Crystal record: ZnHfN2 (I-42d)

ZnHfN2 was built from ZnTiN2 (I-42d) by replacing Ti by Hf.

How was it computed?
r2SCAN: meta-GGA DFT (VASP), gave the structure
HSE06: hybrid DFT (VASP), at the r2SCAN geometry

Computing times, on virtual CPUs of a shared Intel Xeon server
Method | k-points | One run
r2SCAN (VASP) | 7×7×7 | not given
GLLB-SC (GPAW) | 7×7×7 | 5 min on 2 CPUs
HLE17 (VASP) | 7×7×7 | not given
PBE0 (VASP) | 4×4×4 | not given
HSE06 (VASP) | 4×4×4 | not given
HSE06+BSE (VASP) | 8×8×8 | not given
One run is the wall time to compute the 8-atom cell from scratch, at fixed geometry with those k-points, plus any analysis of its bands, orbitals and charges, which differs between methods. The time of a method with +BSE in its name includes its semilocal bands and screening, but not the run whose gap it borrows.

A mobility here is the drift mobility that phonons alone allow, with no impurities, defects or alloy disorder; a Hall mobility can be 0.6 to 2 times that. It is from the Boltzmann equation at the r2SCAN geometry, with bands fitted to a separate HSE06 run and spin–orbit coupling added. The phonons and couplings are PBEsol's, as the program for them takes no meta-GGA. The phonons are adjusted to match the speeds of sound and zone-centre vibrations of r2SCAN (VASP), and PBEsol's permittivity is lowered by a rule tuned to measured ones. In tests with r2SCAN the mobility was 0.7 to 1.2 times the highest measured one for the purest crystals (Si, Ge, GaAs and InP). Across 33 crystals this ratio was typically 1.3, as it was with PBEsol, and between 0.8 and 5 in four cases out of five. A change of under about 10% can be numerical. For holes, two kinds of valley lie so close in energy that HSE06's usual error could change the mobility greatly.

Where are the atoms?
data_ZnHfN2
_symmetry_space_group_name_H-M 'I-42d'
_symmetry_Int_Tables_number 122
_cell_length_a 4.7
_cell_length_b 4.7
_cell_length_c 9.724
_cell_angle_alpha 90
_cell_angle_beta 90
_cell_angle_gamma 90
loop_
_atom_site_label
_atom_site_fract_x
_atom_site_fract_y
_atom_site_fract_z
N1 0.25 0.2455 0.375
Hf1 0 0 0.5
Zn1 0 0 0

What does the calculation predict?
Band gap (eV): r2SCAN gives 2.56, HSE06 gives 3.26
Formation energy (eV/atom): r2SCAN gives −1.156
Volume per atom (Å³): r2SCAN gives 13.43
Electron mobility at 300 K (mean over directions), in cm²/(V s): r2SCAN gives 195

In r2SCAN the gap is indirect; the valence edge is mainly N p; the conduction edge is mainly Hf d. GLLB-SC in the program GPAW disagrees on the band gap, giving 4.12 eV. Excitons were added by the Bethe-Salpeter equation (HSE06+BSE, in VASP), on r2SCAN bands moved rigidly to the gap of HSE06. The equation's k-mesh and limited bands can put its refractive index 5% off, or 10% near the absorption edge. HSE06's gap is often 1 to 3 eV too narrow in a wide-gap crystal, and about 1 eV in a thin film, which puts the excitons too low by as much, and an index up to 15% too high. In HSE06+BSE, the mean refractive index at 589 nm is 2.61.

What is known of its stability?
At 0 K, r2SCAN finds no imaginary vibration at the zone centre.